Relaxed structures: MnCo2Al3

Films of MnCo2Al3 with (110) faces were cut to different thicknesses. Each has the bulk's composition, and bare surfaces. The in-plane lattice was held at the bulk's, and all atoms relaxed.

MnCo2Al3 (P4/mmm), spin-polarized, relaxed in r2SCAN (doubtful):
{"group": "P4/mmm", "cell": {"a": 2.861, "c": 8.825}, "sites": [["Al", "1d", 0.5, 0.5, 0.5], ["Al", "2h", 0.5, 0.5, 0.1864], ["Co", "2g", 0, 0, 0.3398], ["Mn", "1a", 0, 0, 0]]}

The (110) surface of MnCo2Al3 (P4/mmm), 4.0 Å film, spin-polarized, relaxed in PBEsol:
12
Lattice="8.8069 0 0 0 3.984 0 0 0 14.992" pbc="T T F"
Al 4.403 0 6.338
Al 1.662 0 6.351
Al 7.145 0 6.351
Mn 0 1.992 6.624
Co 3 1.992 6.604
Co 5.807 1.992 6.604
Mn 0 0 8.368
Co 3 0 8.388
Co 5.807 0 8.388
Al 1.662 1.992 8.641
Al 7.145 1.992 8.641
Al 4.403 1.992 8.654

The (110) surface of MnCo2Al3 (P4/mmm), 4.0 Å film, spin-polarized, relaxed in r2SCAN (doubtful):
12
Lattice="8.8251 0 0 0 4.0472 0 0 0 14.992" pbc="T T F"
Mn 0 2.024 6.079
Co 2.948 2.024 6.422
Co 5.878 2.024 6.422
Al 1.627 0 6.539
Al 4.413 0 6.548
Al 7.198 0 6.539
Al 4.413 2.024 8.444
Al 1.627 2.024 8.453
Al 7.198 2.024 8.453
Co 2.948 0 8.57
Co 5.878 0 8.57
Mn 0 0 8.913

The (110) surface of MnCo2Al3 (P4/mmm), 6.0 Å film, spin-polarized, relaxed in PBEsol:
18
Lattice="8.8069 0 0 0 3.984 0 0 0 16.984" pbc="T T F"
Al 1.641 0 6.387
Al 4.403 0 6.38
Al 7.166 0 6.387
Mn 0 1.992 6.587
Co 2.986 1.992 6.567
Co 5.821 1.992 6.567
Mn 0 0 8.492
Co 3.002 0 8.492
Co 5.805 0 8.492
Al 1.643 1.992 8.492
Al 4.403 1.992 8.492
Al 7.164 1.992 8.492
Mn 0 1.992 10.397
Co 2.986 1.992 10.417
Co 5.821 1.992 10.417
Al 1.641 0 10.597
Al 4.403 0 10.604
Al 7.166 0 10.597

The (110) surface of MnCo2Al3 (P4/mmm), 6.0 Å film, spin-polarized, relaxed in r2SCAN (doubtful):
18
Lattice="8.8251 0 0 0 4.0472 0 0 0 16.984" pbc="T T F"
Al 1.667 0 6.409
Al 7.158 0 6.409
Mn 0 2.024 6.408
Al 4.413 0 6.452
Co 2.985 2.024 6.497
Co 5.84 2.024 6.497
Mn 0 0 8.492
Co 2.986 0 8.492
Co 5.839 0 8.492
Al 1.652 2.024 8.492
Al 4.413 2.024 8.492
Al 7.174 2.024 8.492
Al 4.413 0 10.532
Co 2.985 2.024 10.487
Co 5.84 2.024 10.487
Al 1.667 0 10.575
Al 7.158 0 10.575
Mn 0 2.024 10.576

The (110) surface of MnCo2Al3 (P4/mmm), 8.0 Å film, spin-polarized, relaxed in PBEsol:
24
Lattice="8.8069 0 0 0 3.984 0 0 0 18.976" pbc="T T F"
Al 1.653 0 6.368
Al 4.403 0 6.366
Al 7.154 0 6.368
Mn 0 1.992 6.584
Co 2.989 1.992 6.59
Co 5.818 1.992 6.59
Mn 0 0 8.401
Co 2.991 0 8.491
Co 5.816 0 8.491
Al 1.597 1.992 8.519
Al 4.403 1.992 8.504
Al 7.21 1.992 8.519
Al 1.597 0 10.457
Al 4.403 0 10.472
Al 7.21 0 10.457
Co 2.991 1.992 10.485
Co 5.816 1.992 10.485
Mn 0 1.992 10.575
Mn 0 0 12.392
Co 2.989 0 12.386
Co 5.818 0 12.386
Al 1.653 1.992 12.608
Al 4.403 1.992 12.61
Al 7.154 1.992 12.608

The (110) surface of MnCo2Al3 (P4/mmm), 8.0 Å film, spin-polarized, relaxed in r2SCAN (doubtful):
24
Lattice="8.8251 0 0 0 4.0472 0 0 0 18.976" pbc="T T F"
Al 1.661 0 6.425
Al 4.413 0 6.448
Al 7.164 0 6.425
Mn 0 2.024 6.352
Co 2.98 2.024 6.49
Co 5.845 2.024 6.49
Mn 0 0 8.504
Co 2.991 0 8.513
Co 5.834 0 8.513
Al 1.632 2.024 8.452
Al 4.413 2.024 8.46
Al 7.193 2.024 8.452
Al 1.632 0 10.524
Al 4.413 0 10.516
Al 7.193 0 10.524
Mn 0 2.024 10.472
Co 2.991 2.024 10.463
Co 5.834 2.024 10.463
Co 2.98 0 12.486
Co 5.845 0 12.486
Al 4.413 2.024 12.528
Mn 0 0 12.624
Al 1.661 2.024 12.551
Al 7.164 2.024 12.551
